Computed properties of Y5GaN6 (P-6m2)

This crystal was derived from In5GaN6 (P3m1; itself made from InN by substitution) by replacing In by Y.

How was it computed?
Our DFT code relaxed the cell in PBEsol, with our DFT code's soft PAW datasets, plane waves to 420 eV, Gaussian smearing of 0.02 eV. That geometry also served for the hybrid HSE06 (our DFT code). A copy was also relaxed with the machine-learned potential MACE-MPA-0+D3(BJ).

Computing times, on virtual CPUs of a shared Intel Xeon (Granite Rapids) server
Method | k-points | One run
PBEsol (our DFT code) | 9×9×2 | 57 s on 1 CPU
r2SCAN (our DFT code) | 9×9×2 | 37 s on 1 CPU
HSE06 (our DFT code) | 5×5×1 | 86 s on 1 CPU
MACE-MPA-0+D3(BJ) | n/a | under 1 s on 1 CPU
One run is the wall time to compute the 12-atom cell from scratch, at fixed geometry with those k-points, plus any analysis of its bands, orbitals and charges, which differs between methods.

The cell's proportions changed by 35% as it relaxed. A machine-learned potential finds that this structure, once disturbed, distorts and gains at least 29 meV per atom.

What does the calculation predict?
Property | Method and value
Band gap (eV) | PBEsol gives 0.98, HSE06 gives 2.00
Formation energy (eV/atom) | PBEsol gives −1.400, MACE-MPA-0+D3(BJ) gives −1.459
Volume per atom (Å³) | PBEsol gives 15.98, MACE-MPA-0+D3(BJ) gives 16.09
Bulk modulus (GPa) | PBEsol gives 137, MACE-MPA-0+D3(BJ) gives 117

In PBEsol the gap is direct; the valence edge is mainly N p; the conduction edge is mainly N p, N s and Ga s.

What is known of its stability?
At 0 K, PBEsol finds a vibration that is very soft or unstable, though PBEsol in the program VASP finds no imaginary vibration at the zone centre.

Where are the atoms?
The crystal is hexagonal (P-6m2). Its primitive cell in POSCAR format:
Y5GaN6
1.0
3.9399 0 0
-1.97 3.4121 0
0 0 14.2665
N Ga Y
6 1 5
Direct
0 0 0.3239
0.6667 0.3333 0.1502
0 0 0.6361
0.6667 0.3333 0.48
0 0 0.98
0.6667 0.3333 0.8098
0 0 0.48
0 0 0.1515
0.6667 0.3333 0.98
0.6667 0.3333 0.3245
0 0 0.8085
0.6667 0.3333 0.6355